Relaxed structures: MnSe2O6

The amount of Sb in MnSe2O6 was varied, by putting it in place of one Se atom in cells of 36 and 18 atoms. In each cell the atoms and the lattice relaxed.

Sb substituting for Se in MnSe2O6 (P21/c), 12.5% Sb, spin-polarized, relaxed in r2SCAN (VASP):
36
Lattice="-2.9047 6.7913 -4.2832 2.8519 6.6767 4.1378 8.8521 -0.0349 -0.0063" pbc="T T T"
O 4.293 7.313 -3.499
O 5.875 5.277 -3.209
O 1.709 4.909 -3.057
O 6.833 7.735 -2.957
Se -0.261 7.879 -2.959
Se 1.799 4.572 -1.373
Se 1.691 11.26 -1.408
O 3.534 4.425 -1.253
O -0.8 5.72 -1.333
Sb 6.111 5.659 -1.333
O -0.022 8.243 -1.293
O 4.278 8.616 -1.296
O 3.427 11.191 -1.326
O 5.979 10.662 -1.006
O 1.716 6.203 -0.821
O 5.978 3.827 -0.724
Mn 0.056 6.755 -0.109
Mn 4.4 10.11 -0.115
Mn 4.406 3.265 -0.016
O 7.219 7.258 0.611
O 2.747 2.697 0.748
O 2.822 9.583 0.778
O 8.887 5.223 1.081
O 5.348 8.989 1.078
O 5.29 2.177 1.234
O 4.439 4.748 1.187
O 0.926 7.865 1.172
Se 7.073 8.887 1.207
Se 7.03 2.152 1.301
Se 2.655 7.939 1.295
Se 9.021 5.515 2.765
O 10.753 5.628 2.806
O 7.157 8.491 2.873
O 2.794 8.217 2.98
O 4.44 6.123 3.329
Mn 11.663 6.626 4.117

Sb substituting for Se in MnSe2O6 (P21/c), 12.5% Sb, spin-polarized, relaxed in PBEsol (VASP):
36
Lattice="-2.9041 6.6361 -4.2649 2.8491 6.5328 4.1354 8.844 -0.0356 -0.0043" pbc="T T T"
O 4.272 7.102 -3.495
O 5.89 5.118 -3.212
O 1.704 4.837 -3.068
O 6.776 7.563 -2.908
Se -0.278 7.692 -2.921
Se 1.811 4.467 -1.38
O -0.778 5.597 -1.35
O 3.468 10.942 -1.352
Se 1.711 11.003 -1.407
O 3.571 4.334 -1.283
Sb 6.088 5.606 -1.319
O -0.033 8.108 -1.255
O 4.28 8.373 -1.262
O 5.997 10.385 -0.963
O 1.728 6.098 -0.791
O 5.98 3.737 -0.688
Mn 0.047 6.601 -0.105
Mn 4.395 9.878 -0.101
Mn 8.754 13.095 -0.139
Mn 4.418 3.197 -0.019
O 7.195 7.059 0.604
O 2.729 2.656 0.716
O 2.797 9.397 0.758
O 8.887 5.054 1.061
O 5.302 8.777 1.125
O 4.426 4.686 1.167
O 0.876 7.696 1.211
Se 7.049 8.697 1.233
O 5.252 2.12 1.264
Se 7.012 2.105 1.312
Se 2.624 7.752 1.326
Se 9.036 5.393 2.746
O 1.945 5.529 2.779
O 7.156 8.26 2.895
O 2.781 8.076 3.011
O 4.461 6.027 3.344

Sb substituting for Se in MnSe2O6 (P21/c), 25% Sb, spin-polarized, relaxed in r2SCAN (VASP):
18
Lattice="-2.8996 0.113 -4.2275 -0.0414 6.6612 -0.1483 6.0442 0.0582 -4.2513" pbc="T T T"
O 3.04 5.383 -7.563
Se 1.288 2.326 -7.201
O 4.06 1.204 -7.139
Sb 3.278 5.732 -5.684
O 1.407 1.893 -5.539
O 0.631 4.5 -5.515
O 3.106 3.902 -5.067
O -1.216 6.258 -5.113
Mn 1.551 3.356 -4.293
O 4.383 0.61 -3.609
O -0.082 2.833 -3.454
O 2.456 2.231 -3.082
O 1.675 4.827 -3.083
Se -0.227 1.225 -2.855
O -0.83 5.715 -1.498
Se 1.792 4.505 -1.398
O 0.018 1.567 -1.191
Mn 0.049 0.01 -0.048

Sb substituting for Se in MnSe2O6 (P21/c), 25% Sb, spin-polarized, relaxed in PBEsol (VASP):
18
Lattice="-2.8972 0.1023 -4.2206 -0.0534 6.4397 -0.1289 6.0567 0.033 -4.2568" pbc="T T T"
O 3.058 5.119 -7.565
Se 1.284 2.245 -7.182
O 4.018 1.124 -7.095
Sb 3.266 5.624 -5.68
O 0.677 4.342 -5.551
O 1.443 1.754 -5.527
O -1.207 6.068 -5.061
O 3.116 3.767 -5.006
Mn 1.57 3.229 -4.293
O 4.382 0.531 -3.635
O -0.097 2.724 -3.504
O 1.649 4.703 -3.086
O 2.428 2.124 -3.043
Se -0.24 1.141 -2.814
O -0.815 5.521 -1.505
Se 1.808 4.328 -1.404
O 0.016 1.564 -1.161
Mn -0.007 6.417 -0.171
